Computed properties of In4TeSe2S (Fmm2)

The starting structure is that of InTe (I4/mcm), with 1/2 of the Te replaced by Se and 1/4 of the Te replaced by S in one ordered arrangement.

Structure relaxed by LDA in the program VASP. Relaxed separately: the machine-learned potential PET-OMat-S.

Computing times, on virtual CPUs of a shared server
Method | k-points | One run
LDA (VASP) | 5×5×5 | 2.3 min on 1 CPU
PET-OMat-S | n/a | under 1 s on 1 CPU
One run is the wall time to compute the 8-atom cell from scratch, at fixed geometry with those k-points, plus any analysis of its bands, orbitals and charges, which differs between methods.

A machine-learned potential finds that this structure, once disturbed, distorts and gains at least 12 meV per atom. The formation energy's elemental references include the S8 molecule.

The crystal is orthorhombic (Fmm2). Its primitive cell in POSCAR format:
In4TeSe2S
1.0
-4.8081 2.8648 5.5865
1.7064 2.864 5.5865
-3.1017 5.7288 0
S Se In Te
1 2 4 1
Direct
0.3292 0.3292 0.6708
0.1789 0.8183 0.1817
0.8183 0.1789 0.8211
0.7486 0.7486 0.7514
0.2486 0.2486 0.2514
0.2405 0.7442 0.7595
0.7442 0.2405 0.2558
0.6919 0.6919 0.3081

At 0 K, PET-OMat-S finds it unstable, with imaginary vibration at the zone centre (down to 36i cm⁻¹).

Property | LDA | PET-OMat-S
Formation energy (eV/atom) | −0.371 | −0.407
Volume per atom (Å³) | 26.06 | 29.81

It has no band gap in LDA.